Relaxed structures: Sb2SeTe2

Biaxial strain was applied to Sb2SeTe2 in the (0001) plane. Positive strain is tensile. Indices refer to the conventional cell of the ordered crystal (R-3m). The atoms and the rest of the lattice relaxed, so that the only stress is the imposed one.

Sb2SeTe2 (R-3m), -1.6% biaxial strain in the (0001) plane, relaxed in PBE+D3(BJ) (VASP):
{"group": "R-3m", "cell": {"a": 4.12, "c": 29.826}, "sites": [["Sb", "6c", 0, 0, 0.1065], ["Se", "3b", 0, 0, 0.5], ["Te", "6c", 0, 0, 0.2864]]}

Sb2SeTe2 (R-3m), -0.8% biaxial strain in the (0001) plane, relaxed in PBE+D3(BJ) (VASP):
{"group": "R-3m", "cell": {"a": 4.153, "c": 29.575}, "sites": [["Sb", "6c", 0, 0, 0.1065], ["Se", "3b", 0, 0, 0.5], ["Te", "6c", 0, 0, 0.2865]]}

Sb2SeTe2 (R-3m), +0.8% biaxial strain in the (0001) plane, relaxed in PBE+D3(BJ) (VASP):
{"group": "R-3m", "cell": {"a": 4.22, "c": 29.066}, "sites": [["Sb", "6c", 0, 0, 0.1064], ["Se", "3b", 0, 0, 0.5], ["Te", "6c", 0, 0, 0.2866]]}

Sb2SeTe2 (R-3m), +1.6% biaxial strain in the (0001) plane, relaxed in PBE+D3(BJ) (VASP):
{"group": "R-3m", "cell": {"a": 4.254, "c": 28.813}, "sites": [["Sb", "6c", 0, 0, 0.1064], ["Se", "3b", 0, 0, 0.5], ["Te", "6c", 0, 0, 0.2866]]}

Sb2SeTe2 (R-3m), +1.6% biaxial strain in the (0001) plane, other dimensions held, relaxed in PBE+D3(BJ) (VASP):
{"group": "R-3m", "cell": {"a": 4.254, "c": 29.327}, "sites": [["Sb", "6c", 0, 0, 0.107], ["Se", "3b", 0, 0, 0.5], ["Te", "6c", 0, 0, 0.2853]]}
